WMoRu5Ir (Amm2)

The starting structure is that of WRu3 (P6_3/mmc), with 1/6 of the Ru replaced by Ir and 1/2 of the W replaced by Mo in one ordered arrangement.

Structure relaxed by r2SCAN in the program VASP. Relaxed separately: the machine-learned potential PET-OMat-S and MS2 (VASP).

Computing times, on virtual CPUs of a shared Intel Xeon server
Method | k-points | One run
r2SCAN (VASP) | 9×8×8 | not given
r2SCAN (GPAW) | 9×8×8 | 7.8 min on 8 CPUs
MS2 (VASP) | 9×8×8 | not given
PET-OMat-S | n/a | under 1 s on 1 CPU
One run is the wall time to compute the 8-atom cell from scratch, at fixed geometry with those k-points, plus any analysis of its bands, orbitals and charges, which differs between methods.

The density of states is a broadened average over interpolated bands, and can be 20% or more from the value at the Fermi level itself. The k-mesh alone can make changes of about 3% in the density of states, so its trend here is hardly resolved.

Method | Formation energy (eV/atom) | Volume per atom (Å³) | Bulk modulus (GPa) | Density of states at E_F (states/eV per atom)
r2SCAN | −0.147 | 14.13 | n/a | 0.80
PET-OMat-S | −0.149 | 14.34 | 278 | n/a
MS2 | n/a | 13.82 | n/a | 0.78

It has no band gap in r2SCAN, and the states at the Fermi level are mainly Ru d.

At 0 K, PET-OMat-S finds no imaginary vibration in a supercell of 64 atoms.

Orthorhombic, Amm2 (No. 38), with a = 4.346 Å, b = 5.482 Å, c = 9.486 Å
Mo 2b (1/2, 0, 0.666)
Ru 4e (1/2, 0.249, 0.418), 4d (0, 0.252, 0.082), 2a (0, 0, 0.833)
W 2a (0, 0, 0.335)
Ir 2b (1/2, 0, 0.166)